Relaxed structures: MoB4

Films of MoB4 with (110) faces were cut to different thicknesses. Each has the bulk's composition, and bare surfaces. The in-plane lattice was held at the bulk's, and all atoms relaxed.

The (110) surface of MoB4 (Immm), 5.1 Å film, relaxed in PBE (Quantum ESPRESSO):
10
Lattice="4.0895 -0.0002 0 -0.0132 4.0894 0 0 0 16.5104" pbc="T T F"
B 0.991 0.207 6.701
B 3.873 3.098 6.701
Mo 3.048 1.038 7.017
B 0.974 1.889 7.262
B 2.19 3.109 7.262
B 2.77 0.099 9.248
B 3.986 1.319 9.248
Mo 1.912 2.17 9.493
B 1.088 0.11 9.809
B 3.969 3.001 9.809

The (110) surface of MoB4 (Immm), 7.6 Å film, relaxed in PBE (Quantum ESPRESSO):
15
Lattice="4.0895 -0.0002 0 -0.0132 4.0894 0 0 0 19.058" pbc="T T F"
B 0.972 0.216 6.699
B 3.863 3.117 6.699
Mo 3.034 1.052 7.042
B 0.943 1.898 7.357
B 2.181 3.14 7.357
B 2.788 0.052 9.082
B 4.033 1.301 9.082
Mo 1.944 2.139 9.529
B 1.112 0.136 9.976
B 3.944 2.977 9.976
B 1.706 1.137 11.701
B 2.945 2.379 11.701
Mo 0.853 3.226 12.016
B 0.024 1.16 12.359
B 2.916 4.061 12.359

The (110) surface of MoB4 (Immm), 10.2 Å film, relaxed in PBE (Quantum ESPRESSO):
20
Lattice="4.0895 -0.0002 0 -0.0132 4.0894 0 0 0 21.6057" pbc="T T F"
B 0.969 0.217 6.691
B 3.862 3.12 6.691
Mo 3.033 1.053 7.051
B 0.943 1.9 7.345
B 2.179 3.14 7.345
B 2.787 0.054 9.079
B 4.032 1.302 9.079
Mo 1.943 2.14 9.545
B 1.104 0.152 10.004
B 3.928 2.984 10.004
B 1.724 1.106 11.601
B 2.976 2.362 11.601
Mo 0.872 3.207 12.061
B 0.041 1.204 12.526
B 2.873 4.045 12.526
B 0.635 2.207 14.261
B 1.872 3.447 14.261
Mo 3.885 0.204 14.554
B 1.859 1.04 14.915
B 3.042 2.227 14.915
